Relaxed structures: Ti5Sn3

In Ti5Sn3, one Ti atom in 20 (8-fold site) was replaced by Si, Rh or Lu. All runs used one cell of 32 atoms, in which the atoms and the lattice relaxed.

Si substituting for Ti (8-fold site) in Ti5Sn3 (P63/mcm), 1 in 20, relaxed in r2SCAN:
{"group": "P312", "cell": {"a": 8.061, "c": 10.758}, "sites": [["Si", "1c", "1/3", "2/3", 0], ["Sn", "6l", 0.0054, 0.3945, 0.3748], ["Sn", "6l", 0.396, 0.007, 0.8756], ["Ti", "1d", "1/3", "2/3", 0.5], ["Ti", "1e", "2/3", "1/3", 0], ["Ti", "1f", "2/3", "1/3", 0.5], ["Ti", "2h", "1/3", "2/3", 0.2347], ["Ti", "2i", "2/3", "1/3", 0.2549], ["Ti", "6l", 0.001, 0.2323, 0.1285], ["Ti", "6l", 0.2446, 0.0036, 0.6276]]}

Si substituting for Ti (8-fold site) in Ti5Sn3 (P63/mcm), 1 in 20, relaxed in PBEsol:
{"group": "P312", "cell": {"a": 7.999, "c": 10.665}, "sites": [["Si", "1c", "1/3", "2/3", 0], ["Sn", "6l", 0.005, 0.3943, 0.3749], ["Sn", "6l", 0.3961, 0.0066, 0.8756], ["Ti", "1d", "1/3", "2/3", 0.5], ["Ti", "1e", "2/3", "1/3", 0], ["Ti", "1f", "2/3", "1/3", 0.5], ["Ti", "2h", "1/3", "2/3", 0.2361], ["Ti", "2i", "2/3", "1/3", 0.2547], ["Ti", "6l", 0.0007, 0.2319, 0.1283], ["Ti", "6l", 0.2445, 0.003, 0.6279]]}

Si substituting for Ti (8-fold site) in Ti5Sn3 (P63/mcm), 1 in 20, relaxed in HSE06:
{"group": "P312", "cell": {"a": 8.024, "c": 10.703}, "sites": [["Si", "1c", "1/3", "2/3", 0], ["Sn", "6l", 0.0061, 0.3957, 0.3747], ["Sn", "6l", 0.3962, 0.0075, 0.8756], ["Ti", "1d", "1/3", "2/3", 0.5], ["Ti", "1e", "2/3", "1/3", 0], ["Ti", "1f", "2/3", "1/3", 0.5], ["Ti", "2h", "1/3", "2/3", 0.2336], ["Ti", "2i", "2/3", "1/3", 0.2552], ["Ti", "6l", 0.0015, 0.2323, 0.129], ["Ti", "6l", 0.2434, 0.0049, 0.6269]]}

Si substituting for Ti (8-fold site) in Ti5Sn3 (P63/mcm), 1 in 20, relaxed in HSEsol:
{"group": "P312", "cell": {"a": 7.956, "c": 10.612}, "sites": [["Si", "1c", "1/3", "2/3", 0], ["Sn", "6l", 0.0058, 0.3953, 0.3748], ["Sn", "6l", 0.3962, 0.0074, 0.8755], ["Ti", "1d", "1/3", "2/3", 0.5], ["Ti", "1e", "2/3", "1/3", 0], ["Ti", "1f", "2/3", "1/3", 0.5], ["Ti", "2h", "1/3", "2/3", 0.2344], ["Ti", "2i", "2/3", "1/3", 0.2551], ["Ti", "6l", 0.0013, 0.2329, 0.1288], ["Ti", "6l", 0.2441, 0.0045, 0.627]]}

Rh substituting for Ti (8-fold site) in Ti5Sn3 (P63/mcm), 1 in 20, relaxed in r2SCAN:
{"group": "P312", "cell": {"a": 8.026, "c": 10.797}, "sites": [["Rh", "1c", "1/3", "2/3", 0], ["Sn", "6l", 0.0049, 0.3985, 0.8786], ["Sn", "6l", 0.3903, 0.0006, 0.3749], ["Ti", "1d", "1/3", "2/3", 0.5], ["Ti", "1e", "2/3", "1/3", 0], ["Ti", "1f", "2/3", "1/3", 0.5], ["Ti", "2h", "1/3", "2/3", 0.2541], ["Ti", "2i", "2/3", "1/3", 0.2486], ["Ti", "6l", 0.0005, 0.2456, 0.6288], ["Ti", "6l", 0.2342, 0.006, 0.1249]]}

Rh substituting for Ti (8-fold site) in Ti5Sn3 (P63/mcm), 1 in 20, relaxed in PBEsol:
{"group": "P312", "cell": {"a": 7.966, "c": 10.701}, "sites": [["Rh", "1c", "1/3", "2/3", 0], ["Sn", "6l", 0.0043, 0.3981, 0.8781], ["Sn", "6l", 0.3906, 0.0008, 0.3749], ["Ti", "1d", "1/3", "2/3", 0.5], ["Ti", "1e", "2/3", "1/3", 0], ["Ti", "1f", "2/3", "1/3", 0.5], ["Ti", "2h", "1/3", "2/3", 0.2541], ["Ti", "2i", "2/3", "1/3", 0.2486], ["Ti", "6l", 0.0008, 0.2456, 0.6289], ["Ti", "6l", 0.2337, 0.0053, 0.1247]]}

Rh substituting for Ti (8-fold site) in Ti5Sn3 (P63/mcm), 1 in 20, relaxed in HSE06:
{"group": "P312", "cell": {"a": 7.99, "c": 10.74}, "sites": [["Rh", "1c", "1/3", "2/3", 0], ["Sn", "6l", 0.006, 0.3993, 0.8786], ["Sn", "6l", 0.391, 0.0006, 0.3748], ["Ti", "1d", "1/3", "2/3", 0.5], ["Ti", "1e", "2/3", "1/3", 0], ["Ti", "1f", "2/3", "1/3", 0.5], ["Ti", "2h", "1/3", "2/3", 0.2554], ["Ti", "2i", "2/3", "1/3", 0.2483], ["Ti", "6l", 0.0001, 0.2432, 0.6281], ["Ti", "6l", 0.2351, 0.0077, 0.1246]]}

Rh substituting for Ti (8-fold site) in Ti5Sn3 (P63/mcm), 1 in 20, relaxed in HSEsol:
{"group": "P312", "cell": {"a": 7.923, "c": 10.645}, "sites": [["Rh", "1c", "1/3", "2/3", 0], ["Sn", "6l", 0.0059, 0.3993, 0.8786], ["Sn", "6l", 0.391, 0.0007, 0.3748], ["Ti", "1d", "1/3", "2/3", 0.5], ["Ti", "1e", "2/3", "1/3", 0], ["Ti", "1f", "2/3", "1/3", 0.5], ["Ti", "2h", "1/3", "2/3", 0.2554], ["Ti", "2i", "2/3", "1/3", 0.2482], ["Ti", "6l", 0.0002, 0.2438, 0.6281], ["Ti", "6l", 0.2348, 0.0075, 0.1247]]}

Lu substituting for Ti (8-fold site) in Ti5Sn3 (P63/mcm), 1 in 20, relaxed in r2SCAN:
{"group": "P312", "cell": {"a": 8.076, "c": 10.966}, "sites": [["Lu", "1c", "1/3", "2/3", 0], ["Sn", "6l", 0.3909, 0.001, 0.3765], ["Sn", "6l", 0.3921, 0.0067, 0.87], ["Ti", "1d", "1/3", "2/3", 0.5], ["Ti", "1e", "2/3", "1/3", 0], ["Ti", "1f", "2/3", "1/3", 0.5], ["Ti", "2h", "1/3", "2/3", 0.2579], ["Ti", "2i", "2/3", "1/3", 0.2532], ["Ti", "6l", 0.0003, 0.2445, 0.6234], ["Ti", "6l", 0.0026, 0.2454, 0.1266]]}

Lu substituting for Ti (8-fold site) in Ti5Sn3 (P63/mcm), 1 in 20, relaxed in PBEsol:
{"group": "P312", "cell": {"a": 8.016, "c": 10.853}, "sites": [["Lu", "1c", "1/3", "2/3", 0], ["Sn", "6l", 0.391, 0.0007, 0.3763], ["Sn", "6l", 0.3925, 0.0069, 0.87], ["Ti", "1d", "1/3", "2/3", 0.5], ["Ti", "1e", "2/3", "1/3", 0], ["Ti", "1f", "2/3", "1/3", 0.5], ["Ti", "2h", "1/3", "2/3", 0.2572], ["Ti", "2i", "2/3", "1/3", 0.2534], ["Ti", "6l", 0.0001, 0.2439, 0.6234], ["Ti", "6l", 0.0026, 0.2448, 0.126]]}

Lu substituting for Ti (8-fold site) in Ti5Sn3 (P63/mcm), 1 in 20, relaxed in HSE06:
{"group": "P312", "cell": {"a": 8.041, "c": 10.915}, "sites": [["Lu", "1c", "1/3", "2/3", 0], ["Sn", "6l", 0.3915, 0.0012, 0.3766], ["Sn", "6l", 0.3928, 0.0071, 0.8699], ["Ti", "1d", "1/3", "2/3", 0.5], ["Ti", "1e", "2/3", "1/3", 0], ["Ti", "1f", "2/3", "1/3", 0.5], ["Ti", "2h", "1/3", "2/3", 0.2585], ["Ti", "2i", "2/3", "1/3", 0.253], ["Ti", "6l", 0.0005, 0.243, 0.6236], ["Ti", "6l", 0.0028, 0.2428, 0.127]]}

Lu substituting for Ti (8-fold site) in Ti5Sn3 (P63/mcm), 1 in 20, relaxed in HSEsol:
{"group": "P312", "cell": {"a": 7.973, "c": 10.814}, "sites": [["Lu", "1c", "1/3", "2/3", 0], ["Sn", "6l", 0.3915, 0.0011, 0.3765], ["Sn", "6l", 0.3928, 0.007, 0.87], ["Ti", "1d", "1/3", "2/3", 0.5], ["Ti", "1e", "2/3", "1/3", 0], ["Ti", "1f", "2/3", "1/3", 0.5], ["Ti", "2h", "1/3", "2/3", 0.2581], ["Ti", "2i", "2/3", "1/3", 0.253], ["Ti", "6l", 0.0004, 0.2433, 0.6235], ["Ti", "6l", 0.0028, 0.2434, 0.1267]]}
